Relaxed structures: NaErCl4

Films of NaErCl4 with (001) faces were cut to different thicknesses. Each has the bulk's composition, and bare surfaces. The in-plane lattice was held at the bulk's, and all atoms relaxed.

NaErCl4 (P2/c), spin-polarized, relaxed in PBEsol:
{"group": "P2/c", "cell": {"a": 6.296, "b": 7.543, "c": 6.804, "beta": 92.61}, "sites": [["Cl", "4g", 0.2457, 0.1256, 0.0918], ["Cl", "4g", 0.2751, 0.3947, 0.563], ["Er", "2f", 0.5, 0.3489, 0.25], ["Na", "2e", 0, 0.1438, 0.75]]}

The (001) surface of NaErCl4 (P2/c), 6.8 Å film, spin-polarized, relaxed in PBEsol:
12
Lattice="6.2953 0 0 0 7.5429 0 0 0 18.9406" pbc="T T F"
Cl 1.45 3.225 6.579
Cl 1.583 6.845 6.644
Na 0.079 1.184 7.839
Er 2.628 4.985 7.909
Cl 4.676 6.421 8.517
Cl 4.222 2.909 8.78
Cl 1.453 4.634 10.161
Cl 0.999 1.122 10.424
Er 3.046 2.558 11.032
Na 5.595 6.359 11.102
Cl 4.092 0.698 12.297
Cl 4.224 4.318 12.361

The (001) surface of NaErCl4 (P2/c), 10.2 Å film, spin-polarized, relaxed in PBEsol:
18
Lattice="6.2953 0 0 0 7.5429 0 0 0 22.3394" pbc="T T F"
Cl 1.649 3.103 6.568
Cl 1.604 6.709 6.568
Na 0.034 1.1 7.648
Er 2.696 4.931 7.926
Cl 4.679 6.434 8.585
Cl 4.223 2.972 9.034
Cl 1.24 0.861 10.074
Cl 1.314 4.557 10.064
Er 2.76 2.559 11.17
Na 5.907 6.505 11.17
Cl 4.28 0.861 12.265
Cl 4.205 4.557 12.276
Cl 1.296 2.972 13.306
Cl 0.841 6.434 13.754
Er 2.823 4.931 14.413
Na 5.485 1.1 14.691
Cl 3.87 3.103 15.772
Cl 3.915 6.709 15.771
